Relaxed structures: Hf3InN2

In Hf3InN2, one In atom in 6 was replaced by Fe, Ga or Bi. All runs used one cell of 36 atoms, in which the atoms and the lattice relaxed.

Fe substituting for In in Hf3InN2 (P63/mmc), 1 in 6, spin-polarized, relaxed in r2SCAN:
{"group": "P-62m", "cell": {"a": 5.541, "c": 20.07}, "sites": [["Fe", "1b", 0, 0, 0.5], ["Hf", "2e", 0, 0, 0.2523], ["Hf", "4h", "1/3", "2/3", 0.2522], ["Hf", "6i", 0, 0.3329, 0.1227], ["Hf", "6i", 0, 0.6732, 0.3824], ["In", "1a", 0, 0, 0], ["In", "2c", "1/3", "2/3", 0], ["In", "2d", "1/3", "2/3", 0.5], ["N", "6i", 0, 0.3355, 0.3166], ["N", "6i", 0, 0.6666, 0.1885]]}

Fe substituting for In in Hf3InN2 (P63/mmc), 1 in 6, spin-polarized, relaxed in PBEsol:
{"group": "P-62m", "cell": {"a": 5.516, "c": 19.837}, "sites": [["Fe", "1b", 0, 0, 0.5], ["Hf", "2e", 0, 0, 0.2527], ["Hf", "4h", "1/3", "2/3", 0.2524], ["Hf", "6i", 0, 0.3329, 0.1232], ["Hf", "6i", 0, 0.6742, 0.3826], ["In", "1a", 0, 0, 0], ["In", "2c", "1/3", "2/3", 0], ["In", "2d", "1/3", "2/3", 0.5], ["N", "6i", 0, 0.3365, 0.3182], ["N", "6i", 0, 0.6669, 0.1874]]}

Ga substituting for In in Hf3InN2 (P63/mmc), 1 in 6, relaxed in r2SCAN:
{"group": "P-62m", "cell": {"a": 5.537, "c": 20.119}, "sites": [["Ga", "1a", 0, 0, 0], ["Hf", "2e", 0, 0, 0.2483], ["Hf", "4h", "1/3", "2/3", 0.2479], ["Hf", "6i", 0, 0.3293, 0.1182], ["Hf", "6i", 0, 0.6668, 0.3778], ["In", "1b", 0, 0, 0.5], ["In", "2c", "1/3", "2/3", 0], ["In", "2d", "1/3", "2/3", 0.5], ["N", "6i", 0, 0.3335, 0.3117], ["N", "6i", 0, 0.6656, 0.1843]]}

Ga substituting for In in Hf3InN2 (P63/mmc), 1 in 6, relaxed in PBEsol:
{"group": "P-62m", "cell": {"a": 5.511, "c": 19.939}, "sites": [["Ga", "1a", 0, 0, 0], ["Hf", "2e", 0, 0, 0.2484], ["Hf", "4h", "1/3", "2/3", 0.248], ["Hf", "6i", 0, 0.3298, 0.1187], ["Hf", "6i", 0, 0.6667, 0.3775], ["In", "1b", 0, 0, 0.5], ["In", "2c", "1/3", "2/3", 0], ["In", "2d", "1/3", "2/3", 0.5], ["N", "6i", 0, 0.3335, 0.313], ["N", "6i", 0, 0.6655, 0.1832]]}

Bi substituting for In in Hf3InN2 (P63/mmc), 1 in 6, relaxed in r2SCAN:
{"group": "P-62m", "cell": {"a": 5.536, "c": 20.364}, "sites": [["Bi", "1a", 0, 0, 0], ["Hf", "2e", 0, 0, 0.2515], ["Hf", "4h", "1/3", "2/3", 0.2506], ["Hf", "6i", 0, 0.3324, 0.1211], ["Hf", "6i", 0, 0.6663, 0.3789], ["In", "1b", 0, 0, 0.5], ["In", "2c", "1/3", "2/3", 0], ["In", "2d", "1/3", "2/3", 0.5], ["N", "6i", 0, 0.3336, 0.3133], ["N", "6i", 0, 0.6662, 0.188]]}

Bi substituting for In in Hf3InN2 (P63/mmc), 1 in 6, relaxed in PBEsol:
{"group": "P-62m", "cell": {"a": 5.512, "c": 20.147}, "sites": [["Bi", "1b", 0, 0, 0.5], ["Hf", "2e", 0, 0, 0.2488], ["Hf", "4h", "1/3", "2/3", 0.2494], ["Hf", "6i", 0, 0.3333, 0.3786], ["Hf", "6i", 0, 0.6665, 0.1214], ["In", "1a", 0, 0, 0], ["In", "2c", "1/3", "2/3", 0], ["In", "2d", "1/3", "2/3", 0.5], ["N", "6i", 0, 0.3335, 0.1855], ["N", "6i", 0, 0.6663, 0.3133]]}
